Computed properties of ZrNbFe2 (P4/mmm)

This crystal was modelled from HfNbMn2 (P4/mmm) by replacing Hf by Zr, then replacing Mn by Fe.

Our DFT code relaxed the cell in r2SCAN, with our DFT code's soft PAW datasets, plane waves to 500 eV, Gaussian smearing of 0.1 eV. A copy was also relaxed with PBEsol (our DFT code) and the machine-learned potential MACE-MPA-0.

Computing times, on virtual CPUs of a shared AMD EPYC server
Method | k-points | One run
r2SCAN (our DFT code) | 11×11×6 | 71 s on 1 CPU
PBEsol (our DFT code) | 11×11×6 | 40 s on 1 CPU
r2SCAN+SOC (VASP) | 11×11×6 | not given
r2SCAN+rVV10 (our DFT code) | 11×11×6 | 38 s on 1 CPU
rMS-RPBEl (VASP) | 11×11×6 | not given
MACE-MPA-0 | n/a | under 1 s on 1 CPU
One run is the wall time to compute the 4-atom cell from scratch, at fixed geometry with those k-points, plus any analysis of its bands, orbitals and charges, which differs between methods.

r2SCAN tends to overstate a metal's moments. The density of states is a broadened average over interpolated bands, and can be 20% or more from the value at the Fermi level itself. The spins were started parallel, and another order may lie lower.

The crystal is tetragonal (P4/mmm). Its primitive cell in extended XYZ format, in Å:
4
Lattice="3.129 0 0 0 3.129 0 0 0 6.3369" pbc="T T T"
Fe 1.564 1.564 1.698
Fe 1.564 1.564 4.639
Nb 0 0 3.168
Zr 0 0 0

Property | Method and value
Formation energy (eV/atom) | r2SCAN gives 0.014, PBEsol gives −0.151, MACE-MPA-0 gives −0.112
Spin moment per atom (μB) | r2SCAN gives 0.37, PBEsol gives 0.26
Volume per atom (Å³) | r2SCAN gives 15.51, PBEsol gives 14.61, MACE-MPA-0 gives 15.22
Bulk modulus (GPa) | PBEsol gives 189, MACE-MPA-0 gives 144
Density of states at E_F (states/eV per atom) | r2SCAN gives 0.82, PBEsol gives 0.76

It has no band gap in r2SCAN, and the states at the Fermi level are mainly Fe d and Nb d. With 15×15×7 k-points in place of 11×11×6, r2SCAN gives a spin moment per atom of 0.41 μB. The hybrid HSE06 in our DFT code has no result, as its electronic state failed the program's own checks. The hybrid HISS in our DFT code has no result, as its electronic state failed the program's own checks.

At 0 K, r2SCAN finds no imaginary vibration at the zone centre.